Relaxed structures: Co2Ni2GeSi3

One point defect at a time was put into Co2Ni2GeSi3: Si vacancy (next to 4 Co, 2 Ni and 2 Si); Si vacancy (next to 4 Co, 2 Ge and 2 Ni); Si-on-Ge antisite. The perfect cell has 32 atoms. Its lattice was held, and the atoms relaxed.

Co2Ni2GeSi3 (Pm), relaxed in r2SCAN:
{"group": "Pm", "cell": {"a": 5.19, "b": 3.193, "c": 5.8, "beta": 90.02}, "sites": [["Co", "1b", 0.496, 0.5, 0.3072], ["Co", "1b", 0.9918, 0.5, 0.2011], ["Ge", "1b", 0.3165, 0.5, 0.9302], ["Ni", "1a", 0.509, 0, 0.6852], ["Ni", "1a", 0.9947, 0, 0.8036], ["Si", "1a", 0.1852, 0, 0.4207], ["Si", "1a", 0.6894, 0, 0.0865], ["Si", "1b", 0.8173, 0.5, 0.5655]]}

A neutral Si vacancy (next to 4 Co, 2 Ni and 2 Si) in Co2Ni2GeSi3 (Pm), 32-atom cell, relaxed in r2SCAN:
31
Lattice="-5.1893 0 -5.7992 5.1917 0 -5.8014 5.1905 -6.3868 -0.0011" pbc="T T T"
Co 2.556 -4.739 -9.843
Co 2.613 -1.744 -9.846
Si 0.945 -3.128 -9.118
Si 4.272 -4.868 -8.349
Si -0.919 -1.519 -8.348
Ni -2.574 0 -7.651
Ni 2.659 -3.211 -7.617
Ni 2.679 0 -7.614
Ni -0.004 -3.165 -6.953
Ni 5.186 -3.222 -6.955
Ni -0.127 0 -6.843
Ge 1.65 -4.823 -6.18
Ge 6.81 -4.837 -6.238
Ge -3.541 -1.564 -6.179
Ge 1.62 -1.55 -6.237
Si -1.594 -3.227 -5.36
Si 3.596 -3.16 -5.361
Si 3.58 0 -5.299
Si -1.617 0 -5.122
Co -0.083 -4.787 -4.662
Co 5.107 -1.6 -4.663
Co 5.163 -4.713 -4.608
Co -0.027 -1.674 -4.607
Co 2.612 -4.643 -4.045
Co 2.555 -1.648 -4.043
Si 0.957 0 -3.403
Si 0.944 -3.258 -3.318
Si 4.25 -4.775 -2.517
Si -0.941 -1.612 -2.516
Ni 2.658 -3.176 -1.817
Ni -0.011 0 -1.148

A neutral Si vacancy (next to 4 Co, 2 Ni and 2 Si) in Co2Ni2GeSi3 (Pm), 32-atom cell, relaxed in PBEsol:
31
Lattice="-5.2174 0 -5.7813 5.2225 0 -5.7859 5.2199 -6.3111 -0.0023" pbc="T T T"
Co 2.568 -4.679 -9.804
Co 2.621 -1.708 -9.801
Si 0.958 -3.09 -9.092
Si 4.3 -4.814 -8.329
Si 4.272 -1.592 -8.292
Si -0.92 -1.497 -8.327
Ni 2.683 -3.183 -7.601
Ni -2.576 0 -7.628
Ni 2.681 0 -7.627
Ni 5.218 -3.183 -6.926
Ni -0.002 -3.128 -6.924
Ni -0.118 0 -6.814
Ge 1.654 -4.762 -6.16
Ge 6.85 -4.775 -6.227
Ge -3.566 -1.549 -6.158
Ge 1.63 -1.536 -6.224
Si -1.597 -3.184 -5.341
Si 3.623 -3.127 -5.344
Si 3.591 0 -5.293
Si -1.615 0 -5.117
Co -0.084 -4.747 -4.654
Co 5.136 -1.564 -4.657
Co 5.193 -4.662 -4.61
Co -0.027 -1.649 -4.608
Co 2.619 -4.603 -4.018
Co 2.566 -1.632 -4.021
Si 0.975 0 -3.386
Si 0.956 -3.221 -3.308
Si 4.27 -4.72 -2.509
Ni 2.68 -3.128 -1.818
Ni -0.013 0 -1.132

A neutral Si vacancy (next to 4 Co, 2 Ge and 2 Ni) in Co2Ni2GeSi3 (Pm), 32-atom cell, relaxed in r2SCAN:
31
Lattice="-5.1893 0 -5.7992 5.1917 0 -5.8014 5.1905 -6.3868 -0.0011" pbc="T T T"
Co 2.585 -4.725 -9.851
Co 2.533 -1.619 -9.775
Si 0.961 0 -9.173
Si 0.979 -3.178 -9.109
Si 4.228 -4.807 -8.313
Si -0.963 -1.58 -8.312
Ni -2.614 0 -7.739
Ni 2.658 -3.215 -7.602
Ni 2.65 0 -7.632
Ni -0.042 0 -6.992
Ni -0.001 -3.213 -6.934
Ni 5.19 -3.174 -6.936
Ge 1.714 -4.885 -6.164
Ge 6.818 -4.798 -6.21
Ge 1.628 -1.589 -6.208
Ge -3.476 -1.502 -6.163
Si 3.556 -3.244 -5.351
Si -1.634 -3.143 -5.349
Si 3.594 0 -5.27
Co -0.051 -4.734 -4.622
Co 5.169 -4.667 -4.595
Co -0.021 -1.72 -4.593
Co 5.139 -1.653 -4.624
Co 2.583 -1.661 -4.051
Co 2.532 -4.768 -3.975
Si 0.927 0 -3.479
Si 0.977 -3.209 -3.309
Si 4.244 -4.814 -2.527
Si -0.946 -1.572 -2.526
Ni 2.657 -3.172 -1.801
Ni -0.026 0 -1.136

A neutral Si vacancy (next to 4 Co, 2 Ge and 2 Ni) in Co2Ni2GeSi3 (Pm), 32-atom cell, relaxed in PBEsol:
31
Lattice="-5.2174 0 -5.7813 5.2225 0 -5.7859 5.2199 -6.3111 -0.0023" pbc="T T T"
Co 2.6 -4.677 -9.813
Co 2.548 -1.582 -9.744
Si 0.994 -3.148 -9.088
Si 0.963 0 -9.131
Si 4.253 -4.746 -8.285
Si -0.967 -1.565 -8.283
Ni -2.617 0 -7.718
Ni 2.679 -3.174 -7.589
Ni 2.675 0 -7.617
Ni 0.003 -3.185 -6.907
Ni 5.223 -3.126 -6.909
Ni -0.061 0 -6.927
Ge 6.853 -4.742 -6.198
Ge 1.633 -1.569 -6.196
Ge 1.721 -4.827 -6.146
Ge -3.499 -1.484 -6.143
Si 3.583 -3.207 -5.333
Si -1.637 -3.104 -5.331
Si 3.623 0 -5.266
Co -0.054 -4.676 -4.62
Co 5.19 -4.632 -4.606
Co -0.03 -1.679 -4.603
Co 5.166 -1.635 -4.623
Co 2.545 -4.729 -3.96
Co 2.597 -1.634 -4.029
Si 0.952 0 -3.462
Si 0.991 -3.163 -3.305
Si 4.266 -4.755 -2.527
Si -0.954 -1.556 -2.525
Ni 2.676 -3.137 -1.805
Ni -0.018 0 -1.127

A neutral Si-on-Ge antisite in Co2Ni2GeSi3 (Pm), 32-atom cell, relaxed in r2SCAN:
32
Lattice="-5.1893 0 -5.7992 5.1917 0 -5.8014 5.1905 -6.3868 -0.0011" pbc="T T T"
Co 2.558 -4.79 -9.844
Co 2.58 -1.581 -9.815
Si 6.156 -6.375 -9.154
Si 0.961 -3.181 -9.173
Si 4.235 -4.79 -8.339
Si -0.948 -1.588 -8.305
Si 4.242 -1.606 -8.306
Ni 2.643 -6.382 -7.634
Ni 7.817 -6.333 -7.594
Ni 2.643 -3.199 -7.634
Ni 5.191 -6.332 -6.93
Ni -0.031 -3.2 -6.944
Ni 5.191 -3.249 -6.93
Ge 1.646 -4.79 -6.205
Si 6.853 -4.79 -6.17
Ge 1.637 -1.597 -6.211
Si 8.745 -6.38 -5.314
Si -1.636 -3.2 -5.312
Si 3.592 -3.194 -5.304
Si -1.598 0 -5.303
Co 5.173 -4.79 -4.662
Co -0.047 -4.79 -4.641
Co -0.044 -1.62 -4.631
Co 5.147 -1.573 -4.632
Co 2.582 -4.79 -4.022
Co 2.578 -1.612 -4.015
Si 0.964 -3.206 -3.352
Si 0.959 -0.012 -3.373
Si 4.259 -4.79 -2.538
Ni 2.626 -3.247 -1.792
Ni 5.159 -6.38 -1.145
Ge 1.636 -1.596 -0.411

A neutral Si-on-Ge antisite in Co2Ni2GeSi3 (Pm), 32-atom cell, relaxed in PBEsol:
32
Lattice="-5.2174 0 -5.7813 5.2225 0 -5.7859 5.2199 -6.3111 -0.0023" pbc="T T T"
Co 2.568 -4.733 -9.803
Co 2.591 -1.558 -9.774
Si 6.2 -6.298 -9.126
Si 0.975 -3.141 -9.144
Si 4.257 -4.733 -8.319
Si -0.956 -1.57 -8.28
Si 4.264 -1.585 -8.282
Ni 2.666 -6.303 -7.616
Ni 7.869 -6.256 -7.577
Ni 2.666 -3.163 -7.616
Ni 5.226 -6.255 -6.906
Ni -0.028 -3.163 -6.915
Ni 5.226 -3.211 -6.906
Ge 1.651 -4.733 -6.186
Si 6.887 -4.733 -6.153
Ge 1.642 -1.579 -6.194
Si 8.799 -6.306 -5.302
Si -1.641 -3.161 -5.298
Si 3.619 -3.156 -5.294
Si -1.601 0 -5.292
Co 5.201 -4.733 -4.661
Co -0.053 -4.733 -4.642
Co -0.049 -1.604 -4.633
Co 5.171 -1.552 -4.635
Co 2.594 -4.733 -3.999
Co 2.588 -1.597 -3.991
Si 0.973 -0.015 -3.361
Si 0.978 -3.169 -3.34
Si 4.281 -4.733 -2.533
Ni 2.647 -3.21 -1.792
Ni 5.189 -6.303 -1.134
Ge 1.64 -1.577 -0.411
